Computed properties of InGa4N5 (I-4m2)

This crystal was derived from InGa4As5 (I-4m2; itself made from GaAs by substitution) by replacing As by N.

Structure relaxed by PBEsol in the program VASP. Relaxed separately: the machine-learned potential PET-OMAD-S+D3(BJ) and r2SCAN (VASP).

Computing times, on virtual CPUs of a shared server
Method | k-points | One run
PBEsol (VASP) | 8×8×8 | 3 min on 1 CPU
r2SCAN (VASP) | 8×8×8 | 2.8 min on 4 CPUs
PET-OMAD-S+D3(BJ) | n/a | under 1 s on 1 CPU
One run is the wall time to compute the 10-atom cell from scratch, at fixed geometry with those k-points, plus any analysis of its bands, orbitals and charges, which differs between methods.

Property | PBEsol | PET-OMAD-S+D3(BJ) | r2SCAN
Band gap (eV) | 0.99 | n/a | 1.35
Formation energy (eV/atom) | −0.472 | −0.529 | −0.530
Volume per atom (Å³) | 12.12 | 11.92 | 12.22
Bulk modulus (GPa) | n/a | 176 | n/a
Harmonic-mean electron mass (m_e) | 0.116 | n/a | 0.137
Harmonic-mean hole mass (m_e) | 0.29 | n/a | 0.34

In PBEsol the gap is direct; the valence edge is mainly N p; the conduction edge is mainly N s and Ga s.

At 0 K, PET-OMAD-S+D3(BJ) finds no imaginary vibration in a supercell of 40 atoms.

data_InGa4N5
_symmetry_space_group_name_H-M 'I-4m2'
_symmetry_Int_Tables_number 119
_cell_length_a 3.24
_cell_length_b 3.24
_cell_length_c 23.085
_cell_angle_alpha 90
_cell_angle_beta 90
_cell_angle_gamma 90
loop_
_atom_site_label
_atom_site_fract_x
_atom_site_fract_y
_atom_site_fract_z
Ga1 0 0 0.2023
Ga2 0 0 0.3931
N1 0 0.5 0.1547
N2 0.5 0 0.0598
N3 0.5 0 0.25
In1 0 0 0

In has 4 N at 2.13 Å; Ga has 4 N at 1.95 to 1.96 Å.